Relaxed structures: CoI2

In CoI2, every Co atom was replaced by Fe, Ni or Sn. Each began in the structure of CoI2, and the atoms and the lattice relaxed within its symmetry.

CoI2 (C2/m), spin-polarized, relaxed in rVV10:
{"group": "C2/m", "cell": {"a": 14.203, "b": 3.92, "c": 6.916, "beta": 117.72}, "sites": [["Co", "2a", 0, 0, 0], ["Co", "2d", 0, 0.5, 0.5], ["I", "4i", 0.1145, 0, 0.4414], ["I", "4i", 0.1219, 0.5, 0.9642]]}

FeI2 (C2/m), spin-polarized, relaxed in rVV10:
{"group": "C2/m", "cell": {"a": 7.124, "b": 3.997, "c": 6.606, "beta": 90.3}, "sites": [["Fe", "2a", 0, 0, 0], ["I", "4i", 0.1674, 0.5, 0.7567]]}

NiI2 (C2/m), spin-polarized, relaxed in rVV10:
{"group": "C2/m", "cell": {"a": 6.891, "b": 3.987, "c": 6.471, "beta": 90.14}, "sites": [["I", "4i", 0.168, 0.5, 0.2382], ["Ni", "2a", 0, 0, 0]]}

SnI2 (C2/m), relaxed in rVV10:
{"group": "C2/m", "cell": {"a": 7.863, "b": 4.54, "c": 6.939, "beta": 90.03}, "sites": [["I", "4i", 0.1668, 0.5, 0.2732], ["Sn", "2a", 0, 0, 0]]}

SnI2 (C2/m), held on the lattice of CoI2, relaxed in rVV10:
{"group": "C2/m", "cell": {"a": 6.915, "b": 3.92, "c": 6.289, "beta": 91.41}, "sites": [["I", "4i", 0.171, 0.5, 0.3047], ["Sn", "2a", 0, 0, 0]]}
